Relaxed structures: Ga2Al3As3Sb2

In Ga2Al3As3Sb2, every Al atom was replaced by B or In. Each began in the structure of Ga2Al3As3Sb2, and the atoms and the lattice relaxed within its symmetry.

Ga2Al3As3Sb2 (Imm2), relaxed in r2SCAN+D4:
{"group": "Imm2", "cell": {"a": 4.137, "b": 4.141, "c": 29.218}, "sites": [["Al", "2b", 0, 0.5, 0.3965], ["Al", "2b", 0, 0.5, 0.6003], ["Al", "2b", 0, 0.5, 0.9903], ["As", "2a", 0, 0, 0.2563], ["As", "2a", 0, 0, 0.4433], ["As", "2a", 0, 0, 0.8501], ["Ga", "2b", 0, 0.5, 0.2094], ["Ga", "2b", 0, 0.5, 0.8031], ["Sb", "2a", 0, 0, 0.0454], ["Sb", "2a", 0, 0, 0.6552]]}

Ga2B3As3Sb2 (Imm2), relaxed in r2SCAN:
{"group": "Imm2", "cell": {"a": 3.733, "b": 3.752, "c": 27.048}, "sites": [["As", "2a", 0, 0, 0.2555], ["As", "2a", 0, 0, 0.4501], ["As", "2a", 0, 0, 0.8667], ["B", "2b", 0, 0.5, 0.4084], ["B", "2b", 0, 0.5, 0.5886], ["B", "2b", 0, 0.5, 0.992], ["Ga", "2b", 0, 0.5, 0.2011], ["Ga", "2b", 0, 0.5, 0.8111], ["Sb", "2a", 0, 0, 0.0401], ["Sb", "2a", 0, 0, 0.6364]]}

Ga2B3As3Sb2 (Imm2), relaxed in PBEsol:
{"group": "Imm2", "cell": {"a": 3.697, "b": 3.751, "c": 26.937}, "sites": [["As", "2a", 0, 0, 0.2556], ["As", "2a", 0, 0, 0.45], ["As", "2a", 0, 0, 0.8678], ["B", "2b", 0, 0.5, 0.4092], ["B", "2b", 0, 0.5, 0.588], ["B", "2b", 0, 0.5, 0.9916], ["Ga", "2b", 0, 0.5, 0.2012], ["Ga", "2b", 0, 0.5, 0.8122], ["Sb", "2a", 0, 0, 0.0392], ["Sb", "2a", 0, 0, 0.6352]]}

Ga2B3As3Sb2 (Imm2), relaxed in r2SCAN+D4:
{"group": "Imm2", "cell": {"a": 3.718, "b": 3.739, "c": 26.948}, "sites": [["As", "2a", 0, 0, 0.2555], ["As", "2a", 0, 0, 0.4501], ["As", "2a", 0, 0, 0.8668], ["B", "2b", 0, 0.5, 0.4084], ["B", "2b", 0, 0.5, 0.5886], ["B", "2b", 0, 0.5, 0.9919], ["Ga", "2b", 0, 0.5, 0.2011], ["Ga", "2b", 0, 0.5, 0.8112], ["Sb", "2a", 0, 0, 0.04], ["Sb", "2a", 0, 0, 0.6364]]}

Ga2B3As3Sb2 (Imm2), relaxed in HSE06:
{"group": "Imm2", "cell": {"a": 3.726, "b": 3.74, "c": 27.066}, "sites": [["As", "2b", 0, 0.5, 0.2554], ["As", "2b", 0, 0.5, 0.4505], ["As", "2b", 0, 0.5, 0.8672], ["B", "2a", 0, 0, 0.4087], ["B", "2a", 0, 0, 0.5883], ["B", "2a", 0, 0, 0.9922], ["Ga", "2a", 0, 0, 0.2005], ["Ga", "2a", 0, 0, 0.8111], ["Sb", "2b", 0, 0.5, 0.0403], ["Sb", "2b", 0, 0.5, 0.6359]]}

Ga2In3As3Sb2 (Imm2), relaxed in PBEsol:
{"group": "Imm2", "cell": {"a": 4.304, "b": 4.317, "c": 30.471}, "sites": [["As", "2a", 0, 0, 0.0584], ["As", "2a", 0, 0, 0.2441], ["As", "2a", 0, 0, 0.6584], ["Ga", "2b", 0, 0.5, 0.2011], ["Ga", "2b", 0, 0.5, 0.7876], ["In", "2b", 0, 0.5, 0.0087], ["In", "2b", 0, 0.5, 0.3947], ["In", "2b", 0, 0.5, 0.6084], ["Sb", "2a", 0, 0, 0.4514], ["Sb", "2a", 0, 0, 0.8373]]}

Ga2In3As3Sb2 (Imm2), relaxed in r2SCAN+D4:
{"group": "Imm2", "cell": {"a": 4.3, "b": 4.312, "c": 30.522}, "sites": [["As", "2a", 0, 0, 0.0585], ["As", "2a", 0, 0, 0.2441], ["As", "2a", 0, 0, 0.6585], ["Ga", "2b", 0, 0.5, 0.2011], ["Ga", "2b", 0, 0.5, 0.7875], ["In", "2b", 0, 0.5, 0.0087], ["In", "2b", 0, 0.5, 0.3945], ["In", "2b", 0, 0.5, 0.6086], ["Sb", "2a", 0, 0, 0.4514], ["Sb", "2a", 0, 0, 0.8371]]}

Ga2In3As3Sb2 (Imm2), relaxed in HSE06:
{"group": "Imm2", "cell": {"a": 4.319, "b": 4.329, "c": 30.641}, "sites": [["As", "2a", 0, 0, 0.0582], ["As", "2a", 0, 0, 0.2443], ["As", "2a", 0, 0, 0.658], ["Ga", "2b", 0, 0.5, 0.201], ["Ga", "2b", 0, 0.5, 0.788], ["In", "2b", 0, 0.5, 0.0084], ["In", "2b", 0, 0.5, 0.3948], ["In", "2b", 0, 0.5, 0.6081], ["Sb", "2a", 0, 0, 0.4514], ["Sb", "2a", 0, 0, 0.8377]]}
